Relaxed structures: Zr2PtNi

In Zr2PtNi, every Ni atom was replaced by Co or Pd. Each began in the structure of Zr2PtNi, and the atoms and the lattice relaxed within its symmetry.

Zr2PtCo (P21/m), relaxed in PBEsol (VASP):
{"group": "P2_1/m", "cell": {"a": 5.313, "b": 4.123, "c": 6.676, "beta": 109.27}, "sites": [["Co", "2e", 0.3148, 0.25, 0.7025], ["Pt", "2e", 0.3298, 0.25, 0.2107], ["Zr", "2e", 0.2035, 0.75, 0.4322], ["Zr", "2e", 0.2222, 0.75, 0.9224]]}

Zr2PtPd (P21/m), relaxed in PBEsol (VASP):
{"group": "P2_1/m", "cell": {"a": 5.422, "b": 4.3, "c": 6.709, "beta": 108.01}, "sites": [["Pd", "2e", 0.3194, 0.25, 0.7045], ["Pt", "2e", 0.3208, 0.25, 0.2057], ["Zr", "2e", 0.2172, 0.75, 0.9306], ["Zr", "2e", 0.2192, 0.75, 0.4285]]}

Zr2PtPd (P21/m), held on the lattice of Zr2PtNi, relaxed in r2SCAN (VASP):
{"group": "P2_1/m", "cell": {"a": 5.395, "b": 4.165, "c": 6.727, "beta": 108.45}, "sites": [["Pd", "2e", 0.316, 0.25, 0.7035], ["Pt", "2e", 0.3182, 0.25, 0.2049], ["Zr", "2e", 0.2167, 0.75, 0.9293], ["Zr", "2e", 0.2184, 0.75, 0.4284]]}

Zr2PtPd (P21/m), held on the lattice of Zr2PtNi, relaxed in PBEsol (VASP):
{"group": "P2_1/m", "cell": {"a": 5.332, "b": 4.146, "c": 6.678, "beta": 108.44}, "sites": [["Pd", "2e", 0.318, 0.25, 0.7037], ["Pt", "2e", 0.3195, 0.25, 0.2055], ["Zr", "2e", 0.2161, 0.75, 0.9294], ["Zr", "2e", 0.2167, 0.75, 0.4283]]}
